Relaxed structures: Mg4AgGa5

Films of Mg4AgGa5 with (110) faces were cut to different thicknesses. Each has the bulk's composition, and bare surfaces. The in-plane lattice was held at the bulk's, and all atoms relaxed.

Mg4AgGa5 (P4/mmm), relaxed in PBEsol:
{"group": "P4/mmm", "cell": {"a": 3.018, "c": 19.759}, "sites": [["Ag", "1a", 0, 0, 0], ["Ga", "1d", 0.5, 0.5, 0.5], ["Ga", "2h", 0.5, 0.5, 0.0926], ["Ga", "2h", 0.5, 0.5, 0.2966], ["Mg", "2g", 0, 0, 0.1955], ["Mg", "2g", 0, 0, 0.3984]]}

The (110) surface of Mg4AgGa5 (P4/mmm), 4.2 Å film, relaxed in r2SCAN:
20
Lattice="19.888 0 0 0 4.2604 0 0 0 15.1041" pbc="T T F"
Ag 0 2.13 6.184
Ga 1.483 0 6.441
Ga 18.405 0 6.441
Mg 8.003 2.13 6.43
Mg 11.885 2.13 6.43
Mg 3.394 2.13 6.458
Mg 16.494 2.13 6.458
Ga 9.944 0 6.568
Ga 5.714 0 6.838
Ga 14.174 0 6.838
Ga 5.714 2.13 8.266
Ga 14.174 2.13 8.266
Ga 9.944 2.13 8.536
Mg 3.394 0 8.646
Mg 16.494 0 8.646
Mg 8.003 0 8.674
Mg 11.885 0 8.674
Ga 1.483 2.13 8.663
Ga 18.405 2.13 8.663
Ag 0 0 8.921

The (110) surface of Mg4AgGa5 (P4/mmm), 4.2 Å film, relaxed in PBEsol:
20
Lattice="19.7613 0 0 0 4.2672 0 0 0 15.1041" pbc="T T F"
Ag 0 2.134 6.221
Ga 1.477 0 6.441
Ga 18.284 0 6.441
Mg 3.378 2.134 6.443
Mg 7.918 2.134 6.421
Mg 11.843 2.134 6.421
Mg 16.383 2.134 6.443
Ga 9.881 0 6.566
Ga 5.672 0 6.811
Ga 14.089 0 6.811
Ga 5.672 2.134 8.293
Ga 14.089 2.134 8.293
Ga 9.881 2.134 8.539
Mg 3.378 0 8.661
Mg 7.918 0 8.683
Mg 11.843 0 8.683
Mg 16.383 0 8.661
Ga 1.477 2.134 8.663
Ga 18.284 2.134 8.663
Ag 0 0 8.883

The (110) surface of Mg4AgGa5 (P4/mmm), 6.3 Å film, relaxed in r2SCAN:
30
Lattice="19.888 0 0 0 4.2604 0 0 0 17.2081" pbc="T T F"
Mg 3.956 2.13 6.343
Mg 7.926 2.13 6.347
Mg 11.962 2.13 6.347
Mg 15.932 2.13 6.343
Ga 1.832 0 6.525
Ga 5.931 0 6.505
Ga 13.957 0 6.505
Ga 18.056 0 6.525
Ga 9.944 0 6.569
Ag 0 2.13 6.598
Ag 0 0 8.604
Mg 3.95 0 8.604
Mg 7.905 0 8.604
Mg 11.983 0 8.604
Mg 15.938 0 8.604
Ga 1.979 2.13 8.604
Ga 5.939 2.13 8.604
Ga 9.944 2.13 8.604
Ga 13.949 2.13 8.604
Ga 17.909 2.13 8.604
Ga 9.944 0 10.639
Ag 0 2.13 10.61
Ga 1.832 0 10.684
Ga 5.931 0 10.703
Ga 13.957 0 10.703
Ga 18.056 0 10.684
Mg 3.956 2.13 10.865
Mg 7.926 2.13 10.861
Mg 11.962 2.13 10.861
Mg 15.932 2.13 10.865

The (110) surface of Mg4AgGa5 (P4/mmm), 6.3 Å film, relaxed in PBEsol:
30
Lattice="19.7613 0 0 0 4.2672 0 0 0 17.2081" pbc="T T F"
Ga 1.634 0 6.334
Ga 18.128 0 6.334
Mg 3.705 2.134 6.34
Mg 16.057 2.134 6.34
Mg 7.855 2.134 6.354
Mg 11.907 2.134 6.354
Ga 9.881 0 6.548
Ag 0 2.134 6.491
Ga 5.775 0 6.662
Ga 13.986 0 6.662
Ag 0 0 8.604
Mg 3.643 0 8.604
Mg 7.885 0 8.604
Mg 11.876 0 8.604
Mg 16.118 0 8.604
Ga 1.792 2.134 8.604
Ga 5.8 2.134 8.604
Ga 9.881 2.134 8.604
Ga 13.961 2.134 8.604
Ga 17.969 2.134 8.604
Ga 5.775 0 10.547
Ga 13.986 0 10.547
Ga 9.881 0 10.66
Ag 0 2.134 10.717
Ga 1.634 0 10.874
Ga 18.128 0 10.874
Mg 3.705 2.134 10.868
Mg 7.855 2.134 10.854
Mg 11.907 2.134 10.854
Mg 16.057 2.134 10.868

The (110) surface of Mg4AgGa5 (P4/mmm), 8.4 Å film, relaxed in r2SCAN:
40
Lattice="19.888 0 0 0 4.2604 0 0 0 19.3122" pbc="T T F"
Mg 8.007 2.13 6.236
Mg 11.881 2.13 6.236
Mg 3.789 2.13 6.257
Mg 16.099 2.13 6.257
Ga 5.907 0 6.387
Ga 13.981 0 6.387
Ga 1.805 0 6.533
Ga 18.083 0 6.533
Ga 9.944 0 6.558
Ag 0 2.13 6.581
Ga 5.93 2.13 8.242
Ga 13.958 2.13 8.242
Ga 9.944 2.13 8.533
Mg 4.039 0 8.569
Mg 7.855 0 8.576
Mg 12.033 0 8.576
Mg 15.849 0 8.569
Ga 1.968 2.13 8.588
Ga 17.92 2.13 8.588
Ag 0 0 8.683
Ag 0 2.13 10.629
Ga 1.968 0 10.724
Ga 17.92 0 10.724
Mg 4.039 2.13 10.744
Mg 7.855 2.13 10.737
Mg 12.033 2.13 10.737
Mg 15.849 2.13 10.744
Ga 9.944 0 10.779
Ga 5.93 0 11.07
Ga 13.958 0 11.07
Ag 0 0 12.731
Ga 1.805 2.13 12.779
Ga 9.944 2.13 12.754
Ga 18.083 2.13 12.779
Ga 5.907 2.13 12.925
Ga 13.981 2.13 12.925
Mg 3.789 0 13.056
Mg 8.007 0 13.076
Mg 11.881 0 13.076
Mg 16.099 0 13.056

The (110) surface of Mg4AgGa5 (P4/mmm), 8.4 Å film, relaxed in PBEsol:
40
Lattice="19.7613 0 0 0 4.2672 0 0 0 19.3122" pbc="T T F"
Mg 3.721 2.134 6.243
Mg 7.902 2.134 6.237
Mg 11.86 2.134 6.237
Mg 16.041 2.134 6.243
Ga 1.697 0 6.429
Ga 5.829 0 6.42
Ga 13.933 0 6.42
Ga 18.065 0 6.429
Ag 0 2.134 6.518
Ga 9.881 0 6.556
Ga 5.836 2.134 8.342
Ga 13.925 2.134 8.342
Ga 9.881 2.134 8.527
Mg 3.888 0 8.558
Mg 7.802 0 8.578
Mg 11.959 0 8.578
Mg 15.873 0 8.558
Ga 1.871 2.134 8.553
Ga 17.89 2.134 8.553
Ag 0 0 8.674
Ag 0 2.134 10.639
Mg 7.802 2.134 10.734
Mg 11.959 2.134 10.734
Ga 1.871 0 10.76
Ga 9.881 0 10.785
Ga 17.89 0 10.76
Mg 3.888 2.134 10.754
Mg 15.873 2.134 10.754
Ga 5.836 0 10.97
Ga 13.925 0 10.97
Ag 0 0 12.794
Ga 9.881 2.134 12.756
Ga 1.697 2.134 12.883
Ga 5.829 2.134 12.892
Ga 13.933 2.134 12.892
Ga 18.065 2.134 12.883
Mg 3.721 0 13.069
Mg 7.902 0 13.075
Mg 11.86 0 13.075
Mg 16.041 0 13.069
